Relaxed structures: Rh2PdZn3

Biaxial strain was applied to Rh2PdZn3 in the (100) plane. Positive strain is tensile. The atoms and the rest of the lattice relaxed, so that the only stress is the imposed one.

Rh2PdZn3 (P4/mmm), relaxed in vdW-DF2 (VASP):
{"group": "P4/mmm", "cell": {"a": 3.132, "c": 9.383}, "sites": [["Pd", "1a", 0, 0, 0], ["Rh", "2g", 0, 0, 0.334], ["Zn", "1d", 0.5, 0.5, 0.5], ["Zn", "2h", 0.5, 0.5, 0.1747]]}

Rh2PdZn3 (P4/mmm), relaxed in r2SCAN+D3(BJ)-ATM (our DFT code):
{"group": "P4/mmm", "cell": {"a": 2.994, "c": 8.954}, "sites": [["Pd", "1a", 0, 0, 0], ["Rh", "2g", 0, 0, 0.334], ["Zn", "1d", 0.5, 0.5, 0.5], ["Zn", "2h", 0.5, 0.5, 0.1731]]}

Rh2PdZn3 (P4/mmm), relaxed in HSE12s (our DFT code):
{"group": "P4/mmm", "cell": {"a": 3.007, "c": 9.021}, "sites": [["Pd", "1a", 0, 0, 0], ["Rh", "2g", 0, 0, 0.3345], ["Zn", "1d", 0.5, 0.5, 0.5], ["Zn", "2h", 0.5, 0.5, 0.1748]]}

Rh2PdZn3 (P4/mmm), -0.5% biaxial strain in the (100) plane, relaxed in r2SCAN (our DFT code):
{"group": "Pmmm", "cell": {"a": 2.987, "b": 3.021, "c": 8.932}, "sites": [["Pd", "1a", 0, 0, 0], ["Rh", "2q", 0, 0, 0.334], ["Zn", "1h", 0.5, 0.5, 0.5], ["Zn", "2t", 0.5, 0.5, 0.1732]]}

Rh2PdZn3 (P4/mmm), -0.5% biaxial strain in the (100) plane, relaxed in PBEsol (our DFT code):
{"group": "Pmmm", "cell": {"a": 2.974, "b": 3.008, "c": 8.89}, "sites": [["Pd", "1a", 0, 0, 0], ["Rh", "2q", 0, 0, 0.334], ["Zn", "1h", 0.5, 0.5, 0.5], ["Zn", "2t", 0.5, 0.5, 0.1724]]}

Rh2PdZn3 (P4/mmm), -0.5% biaxial strain in the (100) plane, relaxed in vdW-DF2 (VASP):
{"group": "Pmmm", "cell": {"a": 3.116, "b": 3.151, "c": 9.337}, "sites": [["Pd", "1a", 0, 0, 0], ["Rh", "2q", 0, 0, 0.3339], ["Zn", "1h", 0.5, 0.5, 0.5], ["Zn", "2t", 0.5, 0.5, 0.1744]]}

Rh2PdZn3 (P4/mmm), -0.5% biaxial strain in the (100) plane, relaxed in r2SCAN+D3(BJ)-ATM (our DFT code):
{"group": "Pmmm", "cell": {"a": 2.979, "b": 3.013, "c": 8.909}, "sites": [["Pd", "1a", 0, 0, 0], ["Rh", "2q", 0, 0, 0.334], ["Zn", "1h", 0.5, 0.5, 0.5], ["Zn", "2t", 0.5, 0.5, 0.173]]}

Rh2PdZn3 (P4/mmm), -0.5% biaxial strain in the (100) plane, relaxed in HSE06 (our DFT code):
{"group": "Pmmm", "cell": {"a": 2.994, "b": 3.026, "c": 8.983}, "sites": [["Pd", "1a", 0, 0, 0], ["Rh", "2q", 0, 0, 0.3343], ["Zn", "1h", 0.5, 0.5, 0.5], ["Zn", "2t", 0.5, 0.5, 0.1742]]}

Rh2PdZn3 (P4/mmm), +0.5% biaxial strain in the (100) plane, relaxed in r2SCAN (our DFT code):
{"group": "Pmmm", "cell": {"a": 2.984, "b": 3.017, "c": 9.022}, "sites": [["Pd", "1a", 0, 0, 0], ["Rh", "2q", 0, 0, 0.3341], ["Zn", "1h", 0.5, 0.5, 0.5], ["Zn", "2t", 0.5, 0.5, 0.1734]]}

Rh2PdZn3 (P4/mmm), +0.5% biaxial strain in the (100) plane, relaxed in PBEsol (our DFT code):
{"group": "Pmmm", "cell": {"a": 2.97, "b": 3.003, "c": 8.979}, "sites": [["Pd", "1a", 0, 0, 0], ["Rh", "2q", 0, 0, 0.334], ["Zn", "1h", 0.5, 0.5, 0.5], ["Zn", "2t", 0.5, 0.5, 0.1726]]}

Rh2PdZn3 (P4/mmm), +0.5% biaxial strain in the (100) plane, relaxed in vdW-DF2 (VASP):
{"group": "Pmmm", "cell": {"a": 3.113, "b": 3.147, "c": 9.43}, "sites": [["Pd", "1a", 0, 0, 0], ["Rh", "2q", 0, 0, 0.3341], ["Zn", "1h", 0.5, 0.5, 0.5], ["Zn", "2t", 0.5, 0.5, 0.1749]]}

Rh2PdZn3 (P4/mmm), +0.5% biaxial strain in the (100) plane, relaxed in r2SCAN+D3(BJ)-ATM (our DFT code):
{"group": "Pmmm", "cell": {"a": 2.976, "b": 3.009, "c": 8.999}, "sites": [["Pd", "1a", 0, 0, 0], ["Rh", "2q", 0, 0, 0.3341], ["Zn", "1h", 0.5, 0.5, 0.5], ["Zn", "2t", 0.5, 0.5, 0.1732]]}

Rh2PdZn3 (P4/mmm), +0.5% biaxial strain in the (100) plane, relaxed in HSE06 (our DFT code):
{"group": "Pmmm", "cell": {"a": 2.993, "b": 3.024, "c": 9.074}, "sites": [["Pd", "1a", 0, 0, 0], ["Rh", "2q", 0, 0, 0.3344], ["Zn", "1h", 0.5, 0.5, 0.5], ["Zn", "2t", 0.5, 0.5, 0.1744]]}

Rh2PdZn3 (P4/mmm), +1% biaxial strain in the (100) plane, relaxed in r2SCAN (our DFT code):
{"group": "Pmmm", "cell": {"a": 2.966, "b": 3.032, "c": 9.067}, "sites": [["Pd", "1a", 0, 0, 0], ["Rh", "2q", 0, 0, 0.3342], ["Zn", "1h", 0.5, 0.5, 0.5], ["Zn", "2t", 0.5, 0.5, 0.1735]]}

Rh2PdZn3 (P4/mmm), +1% biaxial strain in the (100) plane, relaxed in PBEsol (our DFT code):
{"group": "Pmmm", "cell": {"a": 2.952, "b": 3.018, "c": 9.024}, "sites": [["Pd", "1a", 0, 0, 0], ["Rh", "2q", 0, 0, 0.3341], ["Zn", "1h", 0.5, 0.5, 0.5], ["Zn", "2t", 0.5, 0.5, 0.1726]]}

Rh2PdZn3 (P4/mmm), +1% biaxial strain in the (100) plane, relaxed in vdW-DF2 (VASP):
{"group": "Pmmm", "cell": {"a": 3.095, "b": 3.163, "c": 9.477}, "sites": [["Pd", "1a", 0, 0, 0], ["Rh", "2q", 0, 0, 0.3341], ["Zn", "1h", 0.5, 0.5, 0.5], ["Zn", "2t", 0.5, 0.5, 0.175]]}

Rh2PdZn3 (P4/mmm), +1% biaxial strain in the (100) plane, relaxed in r2SCAN+D3(BJ)-ATM (our DFT code):
{"group": "Pmmm", "cell": {"a": 2.959, "b": 3.024, "c": 9.044}, "sites": [["Pd", "1a", 0, 0, 0], ["Rh", "2q", 0, 0, 0.3341], ["Zn", "1h", 0.5, 0.5, 0.5], ["Zn", "2t", 0.5, 0.5, 0.1733]]}

Rh2PdZn3 (P4/mmm), +1% biaxial strain in the (100) plane, relaxed in HSE06 (our DFT code):
{"group": "Pmmm", "cell": {"a": 2.977, "b": 3.039, "c": 9.119}, "sites": [["Pd", "1a", 0, 0, 0], ["Rh", "2q", 0, 0, 0.3344], ["Zn", "1h", 0.5, 0.5, 0.5], ["Zn", "2t", 0.5, 0.5, 0.1746]]}

Rh2PdZn3 (P4/mmm), +1% biaxial strain in the (100) plane, relaxed in HSE12s (our DFT code):
{"group": "Pmmm", "cell": {"a": 2.975, "b": 3.037, "c": 9.11}, "sites": [["Pd", "1a", 0, 0, 0], ["Rh", "2q", 0, 0, 0.3346], ["Zn", "1h", 0.5, 0.5, 0.5], ["Zn", "2t", 0.5, 0.5, 0.1751]]}

Rh2PdZn3 (P4/mmm), +1% biaxial strain in the (100) plane, other dimensions held, relaxed in r2SCAN (our DFT code):
{"group": "Pmmm", "cell": {"a": 3.002, "b": 3.032, "c": 9.067}, "sites": [["Pd", "1a", 0, 0, 0], ["Rh", "2q", 0, 0, 0.3342], ["Zn", "1h", 0.5, 0.5, 0.5], ["Zn", "2t", 0.5, 0.5, 0.1738]]}

Rh2PdZn3 (P4/mmm), +1% biaxial strain in the (100) plane, other dimensions held, relaxed in PBEsol (our DFT code):
{"group": "Pmmm", "cell": {"a": 2.989, "b": 3.018, "c": 9.024}, "sites": [["Pd", "1a", 0, 0, 0], ["Rh", "2q", 0, 0, 0.3341], ["Zn", "1h", 0.5, 0.5, 0.5], ["Zn", "2t", 0.5, 0.5, 0.1729]]}

Rh2PdZn3 (P4/mmm), +1% biaxial strain in the (100) plane, other dimensions held, relaxed in vdW-DF2 (VASP):
{"group": "Pmmm", "cell": {"a": 3.132, "b": 3.163, "c": 9.477}, "sites": [["Pd", "1a", 0, 0, 0], ["Rh", "2q", 0, 0, 0.3341], ["Zn", "1h", 0.5, 0.5, 0.5], ["Zn", "2t", 0.5, 0.5, 0.1754]]}

Rh2PdZn3 (P4/mmm), +1% biaxial strain in the (100) plane, other dimensions held, relaxed in r2SCAN+D3(BJ)-ATM (our DFT code):
{"group": "Pmmm", "cell": {"a": 2.994, "b": 3.024, "c": 9.044}, "sites": [["Pd", "1a", 0, 0, 0], ["Rh", "2q", 0, 0, 0.3342], ["Zn", "1h", 0.5, 0.5, 0.5], ["Zn", "2t", 0.5, 0.5, 0.1736]]}

Rh2PdZn3 (P4/mmm), +1% biaxial strain in the (100) plane, other dimensions held, relaxed in HSE06 (our DFT code):
{"group": "Pmmm", "cell": {"a": 3.009, "b": 3.039, "c": 9.119}, "sites": [["Pd", "1a", 0, 0, 0], ["Rh", "2q", 0, 0, 0.3345], ["Zn", "1h", 0.5, 0.5, 0.5], ["Zn", "2t", 0.5, 0.5, 0.1749]]}
